Relaxed structures: CaYAuAg

In CaYAuAg, one Au atom in 8 was replaced by Cu, Zn or Cd. All runs used one cell of 32 atoms, in which the atoms and the lattice relaxed.

Cu substituting for Au in CaYAuAg (F-43m), 1 in 8, relaxed in r2SCAN (VASP):
{"group": "F-43m", "cell": {"a": 14.4}, "sites": [["Ag", "4c", 0.25, 0.25, 0.25], ["Ag", "4d", 0.25, 0.25, 0.75], ["Ag", "24f", 0, 0, 0.2482], ["Au", "4b", 0, 0, 0.5], ["Au", "24g", 0.0001, 0.25, 0.25], ["Ca", "16e", 0.1245, 0.1245, 0.1245], ["Ca", "16e", 0.1249, 0.1249, 0.6249], ["Cu", "4a", 0, 0, 0], ["Y", "16e", 0.1247, 0.1247, 0.8753], ["Y", "16e", 0.125, 0.125, 0.375]]}

Cu substituting for Au in CaYAuAg (F-43m), 1 in 8, relaxed in PBEsol (VASP):
{"group": "F-43m", "cell": {"a": 14.244}, "sites": [["Ag", "4c", 0.25, 0.25, 0.25], ["Ag", "4d", 0.25, 0.25, 0.75], ["Ag", "24f", 0, 0, 0.2487], ["Au", "4b", 0, 0, 0.5], ["Au", "24g", 0.0001, 0.25, 0.25], ["Ca", "16e", 0.1244, 0.1244, 0.1244], ["Ca", "16e", 0.125, 0.125, 0.625], ["Cu", "4a", 0, 0, 0], ["Y", "16e", 0.1246, 0.1246, 0.8754], ["Y", "16e", 0.1251, 0.1251, 0.3749]]}

Zn substituting for Au in CaYAuAg (F-43m), 1 in 8, relaxed in r2SCAN (VASP):
{"group": "F-43m", "cell": {"a": 14.426}, "sites": [["Ag", "4c", 0.25, 0.25, 0.25], ["Ag", "4d", 0.25, 0.25, 0.75], ["Ag", "24f", 0, 0, 0.246], ["Au", "4b", 0, 0, 0.5], ["Au", "24g", 0.0006, 0.25, 0.25], ["Ca", "16e", 0.1245, 0.1245, 0.6245], ["Ca", "16e", 0.1255, 0.1255, 0.1255], ["Y", "16e", 0.1247, 0.1247, 0.3753], ["Y", "16e", 0.1262, 0.1262, 0.8738], ["Zn", "4a", 0, 0, 0]]}

Zn substituting for Au in CaYAuAg (F-43m), 1 in 8, relaxed in PBEsol (VASP):
{"group": "F-43m", "cell": {"a": 14.268}, "sites": [["Ag", "4c", 0.25, 0.25, 0.25], ["Ag", "4d", 0.25, 0.25, 0.75], ["Ag", "24f", 0, 0, 0.2463], ["Au", "4b", 0, 0, 0.5], ["Au", "24g", 0.0006, 0.25, 0.25], ["Ca", "16e", 0.1246, 0.1246, 0.6246], ["Ca", "16e", 0.1255, 0.1255, 0.1255], ["Y", "16e", 0.1247, 0.1247, 0.3753], ["Y", "16e", 0.1261, 0.1261, 0.8739], ["Zn", "4a", 0, 0, 0]]}

Cd substituting for Au in CaYAuAg (F-43m), 1 in 8, relaxed in r2SCAN (VASP):
{"group": "F-43m", "cell": {"a": 14.467}, "sites": [["Ag", "4c", 0.25, 0.25, 0.25], ["Ag", "4d", 0.25, 0.25, 0.75], ["Ag", "24f", 0, 0, 0.2445], ["Au", "4b", 0, 0, 0.5], ["Au", "24g", 0.0006, 0.25, 0.25], ["Ca", "16e", 0.1238, 0.1238, 0.6238], ["Ca", "16e", 0.1273, 0.1273, 0.1273], ["Cd", "4a", 0, 0, 0], ["Y", "16e", 0.1242, 0.1242, 0.3758], ["Y", "16e", 0.1286, 0.1286, 0.8714]]}

Cd substituting for Au in CaYAuAg (F-43m), 1 in 8, relaxed in PBEsol (VASP):
{"group": "F-43m", "cell": {"a": 14.307}, "sites": [["Ag", "4c", 0.25, 0.25, 0.25], ["Ag", "4d", 0.25, 0.25, 0.75], ["Ag", "24f", 0, 0, 0.2448], ["Au", "4b", 0, 0, 0.5], ["Au", "24g", 0.0006, 0.25, 0.25], ["Ca", "16e", 0.1239, 0.1239, 0.6239], ["Ca", "16e", 0.1272, 0.1272, 0.1272], ["Cd", "4a", 0, 0, 0], ["Y", "16e", 0.1242, 0.1242, 0.3758], ["Y", "16e", 0.1283, 0.1283, 0.8717]]}
